Relaxed structures: Lu2AlSi2

In Lu2AlSi2, every Al atom was replaced by Zn, Ga or In. Each began in the structure of Lu2AlSi2, and the atoms and the lattice relaxed within its symmetry.

Lu2AlSi2 (Immm), relaxed in r2SCAN:
{"group": "Immm", "cell": {"a": 3.997, "b": 5.622, "c": 8.396}, "sites": [["Al", "2b", 0, 0.5, 0.5], ["Lu", "4i", 0, 0, 0.2893], ["Si", "4g", 0, 0.2891, 0]]}

Lu2AlSi2 (Immm), relaxed in PBEsol:
{"group": "Immm", "cell": {"a": 3.978, "b": 5.592, "c": 8.32}, "sites": [["Al", "2b", 0, 0.5, 0.5], ["Lu", "4i", 0, 0, 0.2896], ["Si", "4g", 0, 0.2886, 0]]}

Lu2ZnSi2 (Immm), relaxed in PBEsol:
{"group": "Immm", "cell": {"a": 3.951, "b": 5.512, "c": 8.408}, "sites": [["Lu", "4i", 0, 0, 0.2915], ["Si", "4g", 0, 0.2851, 0], ["Zn", "2b", 0, 0.5, 0.5]]}

Lu2GaSi2 (Immm), relaxed in PBEsol:
{"group": "Immm", "cell": {"a": 3.912, "b": 5.744, "c": 8.245}, "sites": [["Ga", "2b", 0, 0.5, 0.5], ["Lu", "4i", 0, 0, 0.2846], ["Si", "4g", 0, 0.294, 0]]}

Lu2InSi2 (Immm), relaxed in PBEsol:
{"group": "Immm", "cell": {"a": 4.127, "b": 5.871, "c": 8.225}, "sites": [["In", "2b", 0, 0.5, 0.5], ["Lu", "4i", 0, 0, 0.2893], ["Si", "4g", 0, 0.3013, 0]]}

Lu2InSi2 (Immm), held on the lattice of Lu2AlSi2, relaxed in r2SCAN:
{"group": "Immm", "cell": {"a": 3.997, "b": 5.622, "c": 8.396}, "sites": [["In", "2b", 0, 0.5, 0.5], ["Lu", "4i", 0, 0, 0.29], ["Si", "4g", 0, 0.2998, 0]]}

Lu2InSi2 (Immm), held on the lattice of Lu2AlSi2, relaxed in PBEsol:
{"group": "Immm", "cell": {"a": 3.978, "b": 5.592, "c": 8.32}, "sites": [["In", "2b", 0, 0.5, 0.5], ["Lu", "4i", 0, 0, 0.2903], ["Si", "4g", 0, 0.2987, 0]]}
